Relaxed structures: CaGeO3

The amount of K in CaGeO3 was varied, by putting it in place of one Ca atom in cells of 40 and 20 atoms. In each cell the atoms and the lattice relaxed.

K substituting for Ca in CaGeO3 (Pnma), 12.5% K, relaxed in r2SCAN:
40
Lattice="-5.2963 0 5.2968 5.2763 0 5.2768 0.01 7.4756 -5.2868" pbc="T T T"
Ca -0.137 5.613 -2.612
O 1.148 3.936 -1.504
O 1.201 7.245 -1.449
O -1.461 4.012 -1.177
O -1.476 7.225 -1.16
O 3.825 7.202 -1.187
O -0.094 1.869 -0.312
Ge 0.009 3.738 0.001
Ca -2.753 5.589 0.011
Ca 2.534 5.624 0.001
O 0.105 5.616 0.301
O 1.53 3.539 1.104
O -1.229 0.081 1.416
O -1.229 3.657 1.416
O -2.675 5.606 2.361
O 2.611 5.607 2.351
Ge 2.623 0.006 2.638
K 0.061 1.869 2.632
Ge -2.655 3.736 2.649
Ge 2.623 3.732 2.638
Ca -0.147 5.6 2.675
O 2.752 1.869 2.936
O -2.702 1.869 2.956
O 1.191 3.969 3.838
O 1.138 7.278 3.783
O -1.486 3.989 4.127
O -0.132 1.869 5.147
Ge -5.287 0 5.298
Ge -0.004 0 5.286
Ca -2.527 1.869 5.307
Ca 2.776 1.869 5.298
Ge -0.004 3.737 5.286
O 0.095 5.597 5.588
O -3.766 0.199 6.401
O 1.468 0.259 6.446
O 1.468 3.479 6.446
O -1.165 0.135 6.787
O -1.165 3.602 6.787
Ge 2.621 0.002 7.926
Ca 0.093 1.869 7.872

K substituting for Ca in CaGeO3 (Pnma), 12.5% K, relaxed in PBEsol:
40
Lattice="-5.3044 0 5.2921 5.2986 0 5.2863 0.0029 7.4825 -5.2892" pbc="T T T"
Ca -0.189 5.617 -2.609
O 1.133 3.996 -1.524
O 1.18 7.189 -1.472
O -1.486 4.031 -1.159
O 3.816 7.193 -1.162
O -1.499 7.22 -1.144
O -0.082 1.871 -0.357
Ge 0.011 3.741 0
Ca -2.8 5.599 -0.01
Ca 2.502 5.625 -0.013
Ge 0.007 7.479 -0.001
O 0.095 5.62 0.351
O 1.558 3.531 1.082
O -1.218 0.141 1.428
O -1.218 3.6 1.428
O -2.622 5.613 2.313
O 2.68 5.611 2.31
Ge 2.63 0.008 2.644
K 0.093 1.871 2.636
Ge -2.663 3.741 2.647
Ge 2.63 3.733 2.644
Ca -0.192 5.607 2.68
O -2.743 1.871 2.998
O 2.729 1.871 2.994
O 1.177 4.034 3.818
O 1.13 7.228 3.765
O -1.502 4.004 4.145
O -0.11 1.871 5.112
Ge -5.294 0.001 5.292
Ca -2.482 1.871 5.325
Ca 2.837 1.871 5.328
Ge 0.004 3.745 5.288
O 0.092 5.603 5.64
O -3.746 0.21 6.374
O 1.5 0.273 6.429
O 1.5 3.469 6.429
O -1.143 0.195 6.808
O -1.143 3.546 6.808
Ge 2.636 0 7.934
Ca 0.132 1.871 7.872

K substituting for Ca in CaGeO3 (Pnma), 25% K, spin-polarized, relaxed in r2SCAN:
20
Lattice="-0.0279 0 5.312 5.3122 0 -0.028 0 7.4665 0" pbc="T T T"
Ge 0.004 0.01 0.006
Ge 0.004 3.724 0.006
Ca 2.613 5.6 0.029
O 0.196 5.6 0.201
O 1.488 0.215 1.154
O 1.488 3.518 1.154
O 4.053 3.844 1.38
O 4.053 7.356 1.38
O 2.445 5.6 2.443
Ge 2.636 0.01 2.638
K 0.013 1.867 2.629
Ge 2.636 3.723 2.638
Ca 5.249 5.6 2.678
O 2.747 1.867 2.873
O 1.234 3.848 3.901
O 1.234 7.352 3.901
O 3.872 4.019 4.055
O 3.872 7.181 4.055
O 5.055 1.867 5.177
Ca 2.669 1.867 5.258

K substituting for Ca in CaGeO3 (Pnma), 25% K, spin-polarized, relaxed in PBEsol:
20
Lattice="-0.0408 0 5.3227 5.3229 0 -0.0409 0 7.4679 0" pbc="T T T"
Ge 0.005 0.007 0.007
Ge 0.005 3.727 0.007
Ca 2.61 5.601 0.027
O 0.225 5.601 0.24
O 1.503 0.252 1.137
O 1.503 3.482 1.137
O 4.062 3.851 1.379
O 4.062 7.351 1.379
O 2.413 5.601 2.409
Ge 2.633 0.007 2.637
K 0.012 1.867 2.631
Ge 2.633 3.727 2.637
Ca 5.247 5.601 2.67
O 2.759 1.867 2.91
O 1.22 3.862 3.9
O 1.22 7.34 3.9
O 3.867 4.058 4.056
O 3.867 7.144 4.056
O 5.02 1.867 5.159
Ca 2.671 1.867 5.26
